Relaxed structures: InGaPAs

In InGaPAs, every Ga atom was replaced by B or Al. Each began in the structure of InGaPAs, and the atoms and the lattice relaxed within its symmetry.

InAlPAs (Pmm2), held on the lattice of InGaPAs, relaxed in PBE (VASP):
{"group": "Pmm2", "cell": {"a": 4.111, "b": 4.14, "c": 5.882}, "sites": [["Al", "1b", 0, 0.5, 0.2584], ["As", "1a", 0, 0, 0.0227], ["In", "1c", 0.5, 0, 0.7408], ["P", "1d", 0.5, 0.5, 0.4781]]}
